Relaxed structures: HfSn2Se6

In a sheet of HfSn2Se6, a fraction x of the Se atoms was replaced by Te. Every composition used one cell of 9 atoms with 6 of these sites, and the atoms and the in-plane lattice relaxed.

A sheet of HfSn2TeSe5, relaxed in PBEsol (VASP):
9
Lattice="10.3029 0.0514 0 -0.7033 3.6903 0 0 0 16.2365" pbc="T T F"
Se 1.161 0.221 6.511
Se 7.674 1.462 6.476
Se 4.091 2.692 6.611
Hf 9.863 1.88 7.843
Sn 3.401 0.648 8.205
Sn 6.319 3.116 8.187
Se 8.599 3.551 9.548
Se 5.586 1.065 9.773
Te 1.657 2.228 9.911

A sheet of HfSn2Te3Se3, relaxed in PBEsol (VASP):
9
Lattice="10.6375 0.1104 0 -0.7051 3.6995 0 0 0 16.3272" pbc="T T F"
Te 8.247 1.572 6.332
Te 4.159 2.71 6.283
Se 1.04 0.198 6.787
Sn 6.484 3.153 8.058
Sn 3.394 0.647 8.201
Hf -0.335 1.853 8.363
Se 5.754 1.097 9.625
Se 8.704 3.576 9.722
Te 1.931 2.285 10.101

A sheet of HfSn2Te5Se, relaxed in PBEsol (VASP):
9
Lattice="10.9111 0.1206 0 -0.7205 3.7804 0 0 0 16.4179" pbc="T T F"
Te 4.31 2.78 6.239
Te 8.659 1.65 6.455
Te 0.959 0.183 6.709
Sn 6.644 3.225 7.913
Sn 3.478 0.663 8.137
Hf 10.447 1.991 8.69
Te 5.897 1.124 9.769
Se 8.923 3.659 9.929
Te 1.997 2.339 10.039

A sheet of HfSn2Te6, relaxed in PBEsol (VASP):
9
Lattice="11.1008 0.1631 0 -0.7181 3.7681 0 0 0 16.4633" pbc="T T F"
Te 8.511 1.622 6.445
Te 1.178 0.224 6.489
Te 4.434 2.798 6.459
Hf -0.359 1.884 8.232
Sn 6.81 3.25 8.168
Sn 3.573 0.681 8.295
Te 5.948 1.134 10.004
Te 1.872 2.309 10.018
Te 9.205 3.707 9.974
